Computed properties of MgAl2HfO6 (P4/mmm)

MgAl2HfO6 was modelled from BaAl2HfO6 (P4/mmm; itself made from LaAlO3 by substitution) by replacing Ba by Mg.

The geometry is from r2SCAN (our DFT code, 500 eV cutoff) under symmetry constraints. Single-point runs followed with the hybrid HSEsol (our DFT code). Values from PBE (our DFT code) follow a separate relaxation.

Computing times, on virtual CPUs of a shared Intel Xeon (Granite Rapids) server
Method | k-points | One run
r2SCAN (our DFT code) | 7×7×4 | 20 s on 1 CPU
r2SCAN (VASP) | 7×7×4 | not given
PBE (our DFT code) | 7×7×4 | 9.1 s on 1 CPU
r2SCAN+rVV10 (our DFT code) | 7×7×4 | 33 s on 1 CPU
HSEsol (our DFT code) | 4×4×2 | 60 s on 1 CPU
One run is the wall time to compute the 10-atom cell from scratch, at fixed geometry with those k-points, plus any analysis of its bands, orbitals and charges, which differs between methods.

A machine-learned potential finds that this structure, once disturbed, distorts and gains at least 437 meV per atom.

data_MgAl2HfO6
_symmetry_space_group_name_H-M 'P4/mmm'
_symmetry_Int_Tables_number 123
_cell_length_a 3.595
_cell_length_b 3.595
_cell_length_c 7.306
_cell_angle_alpha 90
_cell_angle_beta 90
_cell_angle_gamma 90
loop_
_atom_site_label
_atom_site_fract_x
_atom_site_fract_y
_atom_site_fract_z
O1 0 0.5 0.2232
O2 0 0 0
O3 0 0 0.5
Al1 0 0 0.2509
Mg1 0.5 0.5 0.5
Hf1 0.5 0.5 0

Band gap (eV): r2SCAN gives 2.88, HSEsol gives 3.66, PBE gives 2.12
Formation energy (eV/atom): r2SCAN gives −2.910, PBE gives −2.610
Volume per atom (Å³): r2SCAN gives 9.44, PBE gives 9.72
Bulk modulus (GPa): PBE gives 199
Harmonic-mean electron mass (m_e): PBE gives 0.355
Harmonic-mean hole mass (m_e): r2SCAN gives 0.92, PBE gives 0.96

In r2SCAN the gap is indirect; the valence edge is mainly O p; the conduction edge is mainly Hf d. In VASP, r2SCAN gives a harmonic-mean hole mass of 1.78 m_e. r2SCAN+rVV10 in our DFT code disagrees on the harmonic-mean hole mass, giving 1.76 m_e.

At 0 K, PBE finds it unstable, with imaginary vibration at the zone centre (down to 220i cm⁻¹).